Relaxed structures: In3Al2GaS6

In a sheet of In3Al2GaS6, every S atom was replaced by O or Se. Each began in the structure of In3Al2GaS6, and the atoms and the in-plane lattice relaxed within its symmetry.

A sheet of In3Al2GaO6, relaxed in PBEsol (VASP):
12
Lattice="0 5.5025 0 -4.7653 -2.7513 0 0 0 17.1405" pbc="T T F"
O -3.349 -1.934 6.391
O -4.593 0.818 6.391
O -1.588 1.116 6.391
Al -3.177 1.834 6.777
Al 0 1.834 6.777
Ga -1.588 -0.917 7.436
In -3.177 1.834 9.518
In 0 1.834 9.518
O -3.32 -1.917 10.737
O -4.622 0.834 10.737
O -1.588 1.082 10.737
In -1.588 -0.917 10.77

A sheet of In3Al2GaSe6, held on the lattice of In3Al2GaS6, relaxed in PBEsol (VASP):
12
Lattice="0 6.3855 0 -5.53 -3.1927 0 0 0 17.8866" pbc="T T F"
Se -3.667 -2.117 6.31
Se -1.843 1.042 6.31
Se -0.02 4.268 6.31
Al -3.687 2.128 7.456
Al 0 2.128 7.456
Ga -1.843 -1.064 7.606
In -3.687 2.128 10.104
In 0 2.128 10.104
In -1.843 -1.064 10.216
Se -3.715 -2.145 11.598
Se -5.501 1.048 11.598
Se -1.843 1.098 11.598
